Relaxed structures: Sn3GeSi2N8

A uniaxial stress strained Sn3GeSi2N8 along [010]. Positive strain is tensile. Indices refer to the conventional cell of the ordered crystal (C2). On the tetragonal axes of the simpler crystal in which Ge and Sn aren't told apart, [010] is of the type <100>. The atoms and the rest of the lattice relaxed, so that the only stress is the imposed one.

Sn3GeSi2N8 (C2), -0.8% uniaxial strain along [010], relaxed in PBE (VASP):
{"group": "C2", "cell": {"a": 9.896, "b": 7.141, "c": 6.863, "beta": 133.02}, "sites": [["Ge", "2a", 0, 0.1517, 0], ["N", "4c", 0.0458, 0.0027, 0.8189], ["N", "4c", 0.0459, 0.5106, 0.7724], ["N", "4c", 0.2226, 0.2935, 0.232], ["N", "4c", 0.2477, 0.1989, 0.7387], ["Si", "4c", 0.242, 0.4988, 0.1076], ["Sn", "2b", 0, 0.3318, 0.5], ["Sn", "4c", 0.1003, 0.7537, 0.3557]]}

Sn3GeSi2N8 (C2), +0.8% uniaxial strain along [010], relaxed in PBE (VASP):
{"group": "C2", "cell": {"a": 9.833, "b": 7.256, "c": 6.844, "beta": 133.24}, "sites": [["Ge", "2a", 0, 0.1513, 0], ["N", "4c", 0.0446, 0.511, 0.7714], ["N", "4c", 0.0454, 0.0015, 0.8201], ["N", "4c", 0.2239, 0.2945, 0.2323], ["N", "4c", 0.2475, 0.1976, 0.739], ["Si", "4c", 0.2424, 0.4989, 0.1093], ["Sn", "2b", 0, 0.3344, 0.5], ["Sn", "4c", 0.0978, 0.7537, 0.3527]]}

Sn3GeSi2N8 (C2), +1.6% uniaxial strain along [010], relaxed in PBE (VASP):
{"group": "C2", "cell": {"a": 9.8, "b": 7.314, "c": 6.834, "beta": 133.36}, "sites": [["Ge", "2a", 0, 0.1513, 0], ["N", "4c", 0.0437, 0.5108, 0.7709], ["N", "4c", 0.0449, 0.0012, 0.8203], ["N", "4c", 0.2248, 0.2949, 0.2326], ["N", "4c", 0.2478, 0.1972, 0.74], ["Si", "4c", 0.2426, 0.4989, 0.11], ["Sn", "2b", 0, 0.3353, 0.5], ["Sn", "4c", 0.0962, 0.7537, 0.3507]]}

Sn3GeSi2N8 (C2), +1.6% uniaxial strain along [010], other dimensions held, relaxed in PBE (VASP):
{"group": "C2", "cell": {"a": 9.867, "b": 7.314, "c": 6.854, "beta": 133.13}, "sites": [["Ge", "2a", 0, 0.1506, 0], ["N", "4c", 0.0462, 0.5135, 0.7723], ["N", "4c", 0.047, 0.9988, 0.8237], ["N", "4c", 0.2221, 0.2958, 0.2315], ["N", "4c", 0.2442, 0.1956, 0.7338], ["Si", "4c", 0.2428, 0.499, 0.1101], ["Sn", "2b", 0, 0.3368, 0.5], ["Sn", "4c", 0.0986, 0.7537, 0.3531]]}
